Relaxed structures: NaAlSi

One point defect at a time was put into strained NaAlSi: Si vacancy; H interstitial. The perfect cell has 24 atoms. Its lattice was held, and the atoms relaxed.

A neutral Si vacancy in NaAlSi (P4/nmm), under +0.75% of biaxial strain in the (001) plane, 24-atom cell, relaxed in PBEsol (VASP):
{"group": "I4mm", "cell": {"a": 8.266, "c": 14.558}, "sites": [["Al", "8d", 0, 0.2453, 0.0008], ["Al", "8d", 0, 0.2516, 0.5], ["Na", "2a", 0, 0, 0.3221], ["Na", "2a", 0, 0, 0.8178], ["Na", "4b", 0, 0.5, 0.3195], ["Na", "8c", 0.246, 0.246, 0.68], ["Si", "2a", 0, 0, 0.6031], ["Si", "4b", 0, 0.5, 0.1062], ["Si", "8c", 0.2496, 0.2496, 0.3944]]}

A neutral H interstitial in NaAlSi (P4/nmm), under +0.75% of biaxial strain in the (001) plane, 24-atom cell, relaxed in PBEsol (VASP):
25
Lattice="0 8.2659 0 -8.2659 0 0 4.1329 -4.1329 7.2792" pbc="T T T"
Al -2.059 2.146 0.055
Al -4.115 4.202 0.055
Al -0.013 4.203 0.051
Al -2.059 6.248 0.051
Si -6.2 0.062 1.249
Si -2.045 0.062 1.568
Si -6.199 4.216 1.568
Si -2.062 4.2 1.585
Na -4.115 2.146 2.65
Na -0.005 2.146 2.658
Na -4.115 6.257 2.658
Na -0.004 6.257 2.664
H -6.313 -0.051 2.778
Na -2.06 0.062 4.642
Na 2.066 4.202 4.642
Na -2.058 4.203 4.685
Na 2.071 0.066 4.909
Si -4.145 -1.979 5.774
Si 0.013 -1.992 5.793
Si -4.155 2.106 5.757
Si 0.026 2.116 5.774
Al 4.054 -4.075 7.223
Al -2.07 2.05 7.223
Al 0.098 -4.077 7.256
Al -2.072 -1.907 7.256
